Relaxed structures: SnZnSe2

Sheets with different numbers of (0001) layers were taken from layered SnZnSe2, stacked as in the bulk. Indices refer to the conventional cell of the ordered crystal (R3m). Each sheet stands free in vacuum, and its atoms and in-plane lattice relaxed.

A sheet of SnZnSe2 (R3m), 2 layers, relaxed in PBE+D3(BJ) (VASP):
8
Lattice="4.0035 0 0 -2.0017 3.4671 0 0 0 25.7338" pbc="T T F"
Se 2.002 1.156 6.508
Zn 0 0 7.1
Sn 0 0 9.915
Se 2.002 1.156 11.397
Se 0 2.311 14.392
Zn 2.002 1.156 14.979
Sn 2.002 1.156 17.784
Se 0 2.311 19.268

A sheet of SnZnSe2 (R3m), 3 layers, relaxed in PBE+D3(BJ) (VASP):
12
Lattice="4.0063 0 0 -2.0031 3.4695 0 0 0 33.5556" pbc="T T F"
Se 2.003 1.157 6.521
Zn 0 0 7.111
Sn 0 0 9.923
Se 2.003 1.157 11.402
Se 0 2.313 14.374
Zn 2.003 1.157 14.962
Sn 2.003 1.157 17.757
Se 0 2.313 19.231
Se 0 0 22.204
Zn 0 2.313 22.791
Sn 0 2.313 25.594
Se 0 0 27.074
